Crystal record: TiPd2Ag (Fm-3m)

This crystal was built from TiPd2Zn (Fm-3m) by replacing Zn by Ag.

Method
We optimised the atoms and lattice with plane-wave PBEsol in VASP, keeping the symmetry. We then ran MS2 (GPAW) on the result. For comparison we relaxed it with the machine-learned potential PET-OMAD-S.

Computing times, on virtual CPUs of a shared server
Method | k-points | One run
PBEsol (VASP) | 10×10×10 | not given
MS2 (GPAW) | 10×10×10 | 2.9 min on 2 CPUs
PET-OMAD-S | n/a | under 1 s on 1 CPU
One run is the wall time to compute the 4-atom cell from scratch, at fixed geometry with those k-points, plus any analysis of its bands, orbitals and charges, which differs between methods.

A machine-learned potential finds that this structure, once disturbed, distorts and gains at least 80 meV per atom. The density of states is a broadened average over interpolated bands, and can be 20% or more from the value at the Fermi level itself. The Fermi velocity is from interpolated bands, which at times puts it 10 to 20% too low.

Structure
The crystal is cubic (Fm-3m). Its primitive cell in POSCAR format:
TiPd2Ag
1.0
0 3.1247 3.1247
3.1247 0 3.1247
3.1247 3.1247 0
Ti Ag Pd
1 1 2
Direct
0.5 0.5 0.5
0 0 0
0.25 0.25 0.25
0.75 0.75 0.75

Properties
Formation energy (eV/atom): PBEsol gives −0.363, PET-OMAD-S gives −0.369
Volume per atom (Å³): PBEsol gives 15.25, PET-OMAD-S gives 15.30
Density of states at E_F (states/eV per atom): PBEsol gives 1.00, MS2 gives 0.87
Highest phonon at Γ (cm⁻¹): PBEsol gives 199, PET-OMAD-S gives 196
Mean Fermi velocity (10⁵ m/s): PBEsol gives 3.4, MS2 gives 4.0

It has no band gap in PBEsol, and the states at the Fermi level are mainly Ti d and Pd d.

Stability
At 0 K, PBEsol finds it unstable against strain.